YWB4 (P6/mmm)

This crystal was modelled from YVB4 (P6/mmm) by replacing V by W.

We optimised the atoms and lattice with plane-wave r2SCAN in our DFT code, keeping the symmetry. For comparison we relaxed it with PBEsol (our DFT code).

Computing times, on virtual CPUs of a shared Intel Xeon server
Method | k-points | One run
r2SCAN (our DFT code) | 15×15×6 | 34 s on 1 CPU
PBEsol (our DFT code) | 15×15×6 | 39 s on 1 CPU
SCAN (VASP) | 15×15×6 | not given
MS1 (VASP) | 15×15×6 | not given
HSE06 (our DFT code) | 12×12×5 | 33 s on 4 CPUs
RPA@r2SCAN (VASP) | n/a | not given
One run is the wall time to compute the 6-atom cell from scratch, at fixed geometry with those k-points, plus any analysis of its bands, orbitals and charges, which differs between methods. The RPA's time for a cell covers about twenty starts of its program, on the primitive cell and several k-meshes, which count as one run.

The plasma energy is the unscreened one, from the bands' slopes on the Fermi surface, which was sampled on a fine grid of its own, and not on the k-mesh. It is not the plasmon's energy, which is shifted by transitions between bands. Among metals that have been measured, Drude fits to optical data mostly come within 10% of such values for simple and noble metals. They are up to about 40% lower for transition metals and their compounds, and lower still for strongly correlated ones. The mean over directions is a root mean square. Spin-orbit coupling can matter with W: in tests on metals with 5d elements, it lowered the plasma energy by 5% typically and 17% at most. The product ρλ of resistivity and mean free path follows from the Fermi surface alone, which was sampled on a fine grid of its own, and not on the k-mesh. It assumes one mean free path λ for all electrons, and gives neither ρ nor λ by itself. The smaller it is, the less resistivity a thin film's or wire's surfaces add. As a guide to real films it is rough: among metals that have been measured, fits to resistivity against thickness match it for some, and are larger for most, at times tenfold. The mean over directions is a harmonic one, and can be far from the value in any one direction: here the values in the basal plane and along c differ by a factor of up to 1.5. Spin-orbit coupling can matter with W: in tests on W and Pt, it raised ρλ by 10 to 25%.

The crystal is hexagonal (P6/mmm). Its primitive cell in extended XYZ format, in Å:
6
Lattice="3.1197 0 0 -1.5599 2.7018 0 0 0 7.143" pbc="T T T"
B 0 1.801 1.966
B 1.56 0.901 5.177
B 1.56 0.901 1.966
B 0 1.801 5.177
W 0 0 3.571
Y 0 0 0

Property | Method and value
Formation energy (eV/atom) | r2SCAN gives −0.487, PBEsol gives −0.531
Volume per atom (Å³) | r2SCAN gives 10.03, PBEsol gives 9.87
Drude plasma energy (mean over directions), in eV | r2SCAN gives 6.07, PBEsol gives 6.07
Resistivity times mean free path, ρλ (mean over directions), in 10⁻¹⁶ Ω m² | r2SCAN gives 10.5, PBEsol gives 10.1

It has no band gap in r2SCAN, and the states at the Fermi level are mainly W d and B p. It has none in HSE06 either.

A sample of this composition has been made, with a cell that fits Pbam (Benndorf et al., 2019).

At 0 K, PBEsol finds an imaginary vibration in a supercell of 864 atoms, which may only come from too few k-points. The RPA's numerical error is about 5 meV per atom in a crystal with a clear gap and 15 in one without, or at times three times that, so it doesn't resolve smaller differences. In RPA@r2SCAN (VASP), at the r2SCAN geometry, this crystal's formation energy from the elements is −0.478 eV/atom.